Relaxed structures: Ru

Films of Ru with (111) faces were cut to different thicknesses. Each has the bulk's composition, and bare surfaces. The in-plane lattice was held at the bulk's, and all atoms relaxed.

The (111) surface of Ru (Fm-3m), 15.2 Å film, relaxed in PBEsol:
7
Lattice="2.6645 0 0 -1.3322 2.3075 0 0 0 26.0496" pbc="T T F"
Ru 1.332 0.769 6.569
Ru 0 1.538 8.646
Ru 0 0 10.853
Ru 1.332 0.769 13.025
Ru 0 1.538 15.197
Ru 0 0 17.403
Ru 1.332 0.769 19.48

The (111) surface of Ru (Fm-3m), 19.6 Å film, relaxed in PBEsol:
9
Lattice="2.6645 0 0 -1.3322 2.3075 0 0 0 30.3994" pbc="T T F"
Ru 1.332 0.769 6.569
Ru 0 1.538 8.646
Ru 0 0 10.851
Ru 1.332 0.769 13.026
Ru 0 1.538 15.2
Ru 0 0 17.374
Ru 1.332 0.769 19.548
Ru 0 1.538 21.753
Ru 0 0 23.83
